Relaxed structures: TiPtSi

In TiPtSi, every Ti atom was replaced by Zr, Hf or Ta. Each began in the structure of TiPtSi, and the atoms and the lattice relaxed within its symmetry.

TiPtSi (P-62m), relaxed in LAK (VASP):
{"group": "P-62m", "cell": {"a": 6.42, "c": 3.795}, "sites": [["Pt", "3g", 0, 0.7374, 0.5], ["Si", "1a", 0, 0, 0], ["Si", "2d", "1/3", "2/3", 0.5], ["Ti", "3f", 0, 0.4137, 0]]}

TiPtSi (P-62m), relaxed in BLYP (SIESTA):
{"group": "P-62m", "cell": {"a": 6.551, "c": 3.843}, "sites": [["Pt", "3g", 0, 0.736, 0.5], ["Si", "1a", 0, 0, 0], ["Si", "2d", "1/3", "2/3", 0.5], ["Ti", "3f", 0, 0.414, 0]]}

ZrPtSi (P-62m), relaxed in PBEsol (VASP):
{"group": "P-62m", "cell": {"a": 6.555, "c": 3.902}, "sites": [["Pt", "3g", 0, 0.744, 0.5], ["Si", "1a", 0, 0, 0], ["Si", "2d", "1/3", "2/3", 0.5], ["Zr", "3f", 0, 0.414, 0]]}

ZrPtSi (P-62m), relaxed in LAK (VASP):
{"group": "P-62m", "cell": {"a": 6.638, "c": 3.96}, "sites": [["Pt", "3g", 0, 0.7396, 0.5], ["Si", "1a", 0, 0, 0], ["Si", "2d", "1/3", "2/3", 0.5], ["Zr", "3f", 0, 0.4138, 0]]}

ZrPtSi (P-62m), relaxed in BLYP (SIESTA):
{"group": "P-62m", "cell": {"a": 6.759, "c": 3.99}, "sites": [["Pt", "3g", 0, 0.7383, 0.5], ["Si", "1a", 0, 0, 0], ["Si", "2d", "1/3", "2/3", 0.5], ["Zr", "3f", 0, 0.4124, 0]]}

HfPtSi (P-62m), relaxed in PBEsol (VASP):
{"group": "P-62m", "cell": {"a": 6.518, "c": 3.872}, "sites": [["Hf", "3f", 0, 0.4148, 0], ["Pt", "3g", 0, 0.7416, 0.5], ["Si", "1a", 0, 0, 0], ["Si", "2d", "1/3", "2/3", 0.5]]}

HfPtSi (P-62m), relaxed in LAK (VASP):
{"group": "P-62m", "cell": {"a": 6.591, "c": 3.917}, "sites": [["Hf", "3f", 0, 0.4148, 0], ["Pt", "3g", 0, 0.7365, 0.5], ["Si", "1a", 0, 0, 0], ["Si", "2d", "1/3", "2/3", 0.5]]}

HfPtSi (P-62m), relaxed in BLYP (SIESTA):
{"group": "P-62m", "cell": {"a": 6.722, "c": 3.96}, "sites": [["Hf", "3f", 0, 0.4132, 0], ["Pt", "3g", 0, 0.7356, 0.5], ["Si", "1a", 0, 0, 0], ["Si", "2d", "1/3", "2/3", 0.5]]}

TaPtSi (P-62m), relaxed in PBEsol (VASP):
{"group": "P-62m", "cell": {"a": 6.366, "c": 3.842}, "sites": [["Pt", "3g", 0, 0.7364, 0.5], ["Si", "1a", 0, 0, 0], ["Si", "2d", "1/3", "2/3", 0.5], ["Ta", "3f", 0, 0.4085, 0]]}

TaPtSi (P-62m), relaxed in LAK (VASP):
{"group": "P-62m", "cell": {"a": 6.425, "c": 3.895}, "sites": [["Pt", "3g", 0, 0.7315, 0.5], ["Si", "1a", 0, 0, 0], ["Si", "2d", "1/3", "2/3", 0.5], ["Ta", "3f", 0, 0.4057, 0]]}

TaPtSi (P-62m), relaxed in BLYP (SIESTA):
{"group": "P-62m", "cell": {"a": 6.528, "c": 3.951}, "sites": [["Pt", "3g", 0, 0.7317, 0.5], ["Si", "1a", 0, 0, 0], ["Si", "2d", "1/3", "2/3", 0.5], ["Ta", "3f", 0, 0.4062, 0]]}

HfPtSi (P-62m), held on the lattice of TiPtSi, relaxed in r2SCAN (VASP):
{"group": "P-62m", "cell": {"a": 6.387, "c": 3.778}, "sites": [["Hf", "3f", 0, 0.4146, 0], ["Pt", "3g", 0, 0.742, 0.5], ["Si", "1a", 0, 0, 0], ["Si", "2d", "1/3", "2/3", 0.5]]}

HfPtSi (P-62m), held on the lattice of TiPtSi, relaxed in PBEsol (VASP):
{"group": "P-62m", "cell": {"a": 6.365, "c": 3.745}, "sites": [["Hf", "3f", 0, 0.4143, 0], ["Pt", "3g", 0, 0.7433, 0.5], ["Si", "1a", 0, 0, 0], ["Si", "2d", "1/3", "2/3", 0.5]]}

HfPtSi (P-62m), held on the lattice of TiPtSi, relaxed in LAK (VASP):
{"group": "P-62m", "cell": {"a": 6.422, "c": 3.793}, "sites": [["Hf", "3f", 0, 0.4145, 0], ["Pt", "3g", 0, 0.7403, 0.5], ["Si", "1a", 0, 0, 0], ["Si", "2d", "1/3", "2/3", 0.5]]}

HfPtSi (P-62m), held on the lattice of TiPtSi, relaxed in BLYP (SIESTA):
{"group": "P-62m", "cell": {"a": 6.553, "c": 3.84}, "sites": [["Hf", "3f", 0, 0.4134, 0], ["Pt", "3g", 0, 0.7394, 0.5], ["Si", "1a", 0, 0, 0], ["Si", "2d", "1/3", "2/3", 0.5]]}
